Relaxed structures: MnCo2Se6

Sheets with different numbers of layers were taken from layered MnCo2Se6, stacked as in the bulk. Each sheet stands free in vacuum, and its atoms and in-plane lattice relaxed.

MnCo2Se6 (C2/m), spin-polarized, relaxed in r2SCAN+rVV10 (our DFT code):
{"group": "C2/m", "cell": {"a": 12.307, "b": 3.486, "c": 8.057, "beta": 102.76}, "sites": [["Co", "4i", 0.1619, 0.5, 0.3314], ["Mn", "2a", 0, 0, 0], ["Se", "4i", 0.0298, 0, 0.3123], ["Se", "4i", 0.1421, 0.5, 0.031], ["Se", "4i", 0.2043, 0.5, 0.6302]]}

MnCo2Se6 (C2/m), spin-polarized, relaxed in LDA (CP2K):
{"group": "C2/m", "cell": {"a": 11.822, "b": 3.449, "c": 7.842, "beta": 101.15}, "sites": [["Co", "4i", 0.1605, 0.5, 0.3281], ["Mn", "2a", 0, 0, 0], ["Se", "4i", 0.025, 0, 0.3129], ["Se", "4i", 0.1443, 0.5, 0.0247], ["Se", "4i", 0.2026, 0.5, 0.6318]]}

A sheet of MnCo2Se6 (C2/m), 1 layer, spin-polarized, relaxed in rVV10 (our DFT code):
9
Lattice="8.9528 -0.0058 0 -0.6533 3.3631 0 0 0 15.7717" pbc="T T F"
Se 0.632 1.868 6.389
Se 6.355 2.979 6.418
Se 3.833 0.745 6.587
Mn 0 0 7.886
Co 5.846 1.136 7.857
Co 2.454 2.222 7.915
Se 4.466 2.613 9.185
Se 1.945 0.378 9.354
Se 7.667 1.489 9.383

A sheet of MnCo2Se6 (C2/m), 1 layer, spin-polarized, relaxed in r2SCAN+rVV10 (our DFT code):
9
Lattice="8.825 0.004 0 -0.6404 3.2964 0 0 0 15.7717" pbc="T T F"
Se 0.646 1.836 6.409
Se 6.247 2.924 6.444
Se 3.789 0.736 6.588
Mn 0 0 7.886
Co 5.742 1.115 7.858
Co 2.443 2.185 7.914
Se 4.396 2.564 9.183
Se 1.937 0.376 9.328
Se 7.539 1.465 9.362

A sheet of MnCo2Se6 (C2/m), 1 layer, spin-polarized, relaxed in LDA (CP2K):
9
Lattice="8.629 -0.0144 0 -0.633 3.2584 0 0 0 15.7717" pbc="T T F"
Se 0.597 1.807 6.405
Se 6.125 2.881 6.435
Se 3.689 0.717 6.644
Mn 0 0 7.886
Co 5.661 1.1 7.856
Co 2.335 2.144 7.916
Se 4.307 2.527 9.128
Se 1.871 0.363 9.336
Se 7.399 1.437 9.366

A sheet of MnCo2Se6 (C2/m), 2 layers, spin-polarized, relaxed in rVV10 (our DFT code):
18
Lattice="9.1215 -0.0051 0 -0.6653 3.4249 0 0 0 21.1968" pbc="T T F"
Se 0.668 1.907 6.363
Se 6.446 3.029 6.394
Se 3.88 0.754 6.582
Co 5.923 1.151 7.837
Mn 8.438 3.416 7.791
Co 2.508 2.264 7.91
Se 4.544 2.66 9.077
Se 7.814 1.518 9.243
Se 1.955 0.38 9.254
Se 3.929 0.763 11.943
Se 6.525 3.045 11.953
Se 0.674 1.908 12.12
Co 2.71 2.303 13.287
Mn 5.901 1.146 13.406
Co 8.417 3.412 13.36
Se 2.003 0.389 14.615
Se 7.894 1.533 14.803
Se 4.55 2.661 14.834

A sheet of MnCo2Se6 (C2/m), 2 layers, spin-polarized, relaxed in r2SCAN+rVV10 (our DFT code):
18
Lattice="8.9931 -0.0036 0 -0.6554 3.3738 0 0 0 21.1968" pbc="T T F"
Se 0.684 1.883 6.424
Se 6.341 2.982 6.461
Se 3.83 0.744 6.642
Mn 8.328 3.368 7.826
Co 5.829 1.132 7.873
Co 2.491 2.235 7.95
Se 4.485 2.622 9.095
Se 1.95 0.379 9.267
Se 7.694 1.495 9.253
Se 3.85 0.748 11.93
Se 6.444 3.002 11.943
Se 0.66 1.879 12.102
Co 2.654 2.266 13.247
Co 8.309 3.365 13.324
Mn 5.81 1.129 13.371
Se 1.971 0.383 14.555
Se 7.798 1.515 14.736
Se 4.462 2.617 14.772

A sheet of MnCo2Se6 (C2/m), 2 layers, spin-polarized, relaxed in LDA (CP2K):
18
Lattice="8.833 -0.0118 0 -0.6468 3.3297 0 0 0 21.1968" pbc="T T F"
Se 0.643 1.853 6.53
Se 6.233 2.938 6.574
Se 3.741 0.727 6.795
Mn 8.174 3.316 7.932
Co 5.748 1.117 7.981
Co 2.395 2.193 8.06
Se 4.396 2.582 9.171
Se 1.881 0.365 9.384
Se 7.574 1.471 9.356
Se 3.815 0.741 11.812
Se 6.308 2.953 11.84
Se 0.653 1.855 12.026
Co 2.654 2.243 13.137
Co 8.135 3.308 13.216
Mn 5.708 1.109 13.264
Se 1.955 0.38 14.402
Se 7.65 1.486 14.623
Se 4.407 2.584 14.667
